Tetragonal LiIn3Ga3Bi from first principles

This crystal was built from LiTl3Ga3Bi (P4mm; itself made from Ga3Bi by substitution) by replacing Tl by In.

The geometry is from PBEsol (VASP, 520 eV cutoff) under symmetry constraints.

Computing times, on virtual CPUs of a shared server
Method | k-points | One run
PBEsol (VASP) | 8×8×5 | 3.9 min on 2 CPUs
One run is the wall time to compute the 8-atom cell from scratch, at fixed geometry with those k-points, plus any analysis of its bands, orbitals and charges, which differs between methods.

The density of states is a broadened average over interpolated bands, and can be 20% or more from the value at the Fermi level itself.

The crystal is tetragonal (P4mm). Its primitive cell in fractional coordinates:
a, b, c = 4.555, 4.555, 8.493 Å; α, β, γ = 90°, 90°, 90°
Li 0 0 0.9818
Ga 0.5 0.5 0.9692
Ga 0 0.5 0.7838
Ga 0.5 0 0.7838
In 0 0.5 0.2177
In 0.5 0 0.2177
In 0.5 0.5 0.5126
Bi 0 0 0.5334

Formation energy (eV/atom): PBEsol gives −0.041
Volume per atom (Å³): PBEsol gives 22.02
Density of states at E_F (states/eV per atom): PBEsol gives 0.41

It has no band gap in PBEsol. The machine-learned potential PET-MAD-S 1.6 has no result, as it relaxes the parent to another structure.